Computed properties of LiBiTiSnO6 (R3)

LiBiTiSnO6 was derived from LiBiTi2O6 (R3) by making a 1 + 1 superlattice of Ti and Sn (0001) planes (on the ordered crystal's own axes).

Structure relaxed by r2SCAN in our DFT code. Also run on that structure: the hybrid HSE03 (our DFT code). Relaxed separately: PBEsol (our DFT code).

Computing times, on virtual CPUs of a shared Intel Xeon (Granite Rapids) server
Method | k-points | One run
r2SCAN (our DFT code) | 6×6×6 | 90 s on 1 CPU
r2SCAN (VASP) | 6×6×6 | not given
PBEsol (our DFT code) | 6×6×6 | 52 s on 1 CPU
LAK (VASP) | 6×6×6 | not given
HSE03 (our DFT code) | 3×3×3 | 52 s on 1 CPU
One run is the wall time to compute the 10-atom cell from scratch, at fixed geometry with those k-points, plus any analysis of its bands, orbitals and charges, which differs between methods.

The HSE03 k-mesh misses a band edge, which was reached by a step of 0.32 eV along the r2SCAN bands. Spin-orbit coupling is left out of the properties listed below, though the crystal holds Bi. In r2SCAN, the valence edge lies off the points of symmetry and was only roughly located, which at times puts the hole mass 10% or more off.

data_LiBiTiSnO6
_symmetry_space_group_name_H-M 'R3'
_symmetry_Int_Tables_number 146
_cell_length_a 5.465
_cell_length_b 5.465
_cell_length_c 13.87
_cell_angle_alpha 90
_cell_angle_beta 90
_cell_angle_gamma 120
loop_
_atom_site_label
_atom_site_fract_x
_atom_site_fract_y
_atom_site_fract_z
Li1 0 0 0.6919
O1 0.0233 0.5938 0.2544
O2 0.0741 0.3264 0.0917
Sn1 0 0 0.9937
Ti1 0 0 0.4894
Bi1 0 0 0.2208

Li has 6 O at 2.11 to 2.43 Å; Ti has 6 O at 1.90 to 2.05 Å; Sn has 6 O at 2.02 to 2.11 Å.

Property | r2SCAN | HSE03 | PBEsol
Band gap (eV) | 2.63 | 3.29 | 2.29
Formation energy (eV/atom) | −2.160 | n/a | −2.050
Volume per atom (Å³) | 11.96 | n/a | 11.91
Harmonic-mean electron mass (m_e) | 0.920 | n/a | 0.865
Harmonic-mean hole mass (m_e) | 1.46 | n/a | 1.39

In r2SCAN the gap is indirect; the valence edge is mainly O p; the conduction edge is mainly Ti d and Bi p.

At 0 K, PBEsol finds no imaginary vibration at the zone centre.